Relaxed structures: LiNaAl2Se4

The Li and Na atoms of LiNaAl2Se4 were arranged in different patterns on the sites that they share. All patterns used one cell of 16 atoms with 4 of these sites, and the atoms and the lattice relaxed.

LiNaAl2Se4 (Fmm2), relaxed in HSE06 (VASP):
{"group": "Fmm2", "cell": {"a": 7.832, "b": 7.833, "c": 12.936}, "sites": [["Al", "8b", 0.25, 0.25, 0.25], ["Li", "4a", 0, 0, 0.0001], ["Na", "4a", 0, 0, 0.4999], ["Se", "8c", 0, 0.2359, 0.8584], ["Se", "8d", 0.236, 0, 0.1416]]}

LiNaAl2Se4 (Fmm2), relaxed in PBEsol (VASP):
{"group": "Fmm2", "cell": {"a": 7.805, "b": 7.807, "c": 12.929}, "sites": [["Al", "8b", 0.25, 0.25, 0.25], ["Li", "4a", 0, 0, 0], ["Na", "4a", 0, 0, 0.5], ["Se", "8c", 0, 0.235, 0.8595], ["Se", "8d", 0.235, 0, 0.1406]]}

LiNaAl2Se4 (Fmm2), relaxed in r2SCAN (VASP):
{"group": "Fmm2", "cell": {"a": 7.831, "b": 7.836, "c": 12.882}, "sites": [["Al", "8b", 0.25, 0.25, 0.2501], ["Li", "4a", 0, 0, 0.9996], ["Na", "4a", 0, 0, 0.4998], ["Se", "8c", 0, 0.2366, 0.859], ["Se", "8d", 0.2366, 0, 0.1412]]}

LiNaAl2Se4 (Pmm2), relaxed in HSE06 (VASP):
{"group": "Pmm2", "cell": {"a": 3.904, "b": 7.846, "c": 6.472}, "sites": [["Al", "2h", 0.5, 0.2423, 0.5001], ["Li", "1a", 0, 0, 0.9999], ["Na", "1b", 0, 0.5, 0.0021], ["Se", "1c", 0.5, 0, 0.7344], ["Se", "1d", 0.5, 0.5, 0.6984], ["Se", "2g", 0, 0.2337, 0.2825]]}

LiNaAl2Se4 (Pmm2), relaxed in PBEsol (VASP):
{"group": "Pmm2", "cell": {"a": 3.89, "b": 7.823, "c": 6.467}, "sites": [["Al", "2h", 0.5, 0.2418, 0.5002], ["Li", "1a", 0, 0, 0.9993], ["Na", "1b", 0, 0.5, 0.0028], ["Se", "1c", 0.5, 0, 0.7372], ["Se", "1d", 0.5, 0.5, 0.6997], ["Se", "2g", 0, 0.2327, 0.2804]]}

LiNaAl2Se4 (Pmm2), relaxed in r2SCAN (VASP):
{"group": "Pmm2", "cell": {"a": 3.905, "b": 7.845, "c": 6.446}, "sites": [["Al", "2h", 0.5, 0.2426, 0.5001], ["Li", "1a", 0, 0, 0.0001], ["Na", "1b", 0, 0.5, 0.0016], ["Se", "1c", 0.5, 0, 0.7351], ["Se", "1d", 0.5, 0.5, 0.6998], ["Se", "2g", 0, 0.2345, 0.2816]]}

LiNaAl2Se4 (Amm2), relaxed in HSE06 (VASP):
{"group": "Amm2", "cell": {"a": 3.907, "b": 7.824, "c": 13.045}, "sites": [["Al", "4e", 0.5, 0.25, 0.2499], ["Li", "2a", 0, 0, 0.9994], ["Na", "2a", 0, 0, 0.501], ["Se", "2b", 0.5, 0, 0.3544], ["Se", "2b", 0.5, 0, 0.8615], ["Se", "4d", 0, 0.241, 0.1419]]}

LiNaAl2Se4 (Amm2), relaxed in PBEsol (VASP):
{"group": "Amm2", "cell": {"a": 3.893, "b": 7.797, "c": 13.045}, "sites": [["Al", "4e", 0.5, 0.2498, 0.7499], ["Li", "2a", 0, 0, 0.9991], ["Na", "2a", 0, 0, 0.5013], ["Se", "2b", 0.5, 0, 0.3553], ["Se", "2b", 0.5, 0, 0.8626], ["Se", "4d", 0, 0.24, 0.1409]]}

LiNaAl2Se4 (Amm2), relaxed in r2SCAN (VASP):
{"group": "Amm2", "cell": {"a": 3.906, "b": 7.823, "c": 12.996}, "sites": [["Al", "4e", 0.5, 0.2499, 0.25], ["Li", "2a", 0, 0, 0.9988], ["Na", "2a", 0, 0, 0.5012], ["Se", "2b", 0.5, 0, 0.3551], ["Se", "2b", 0.5, 0, 0.8619], ["Se", "4d", 0, 0.2411, 0.1415]]}
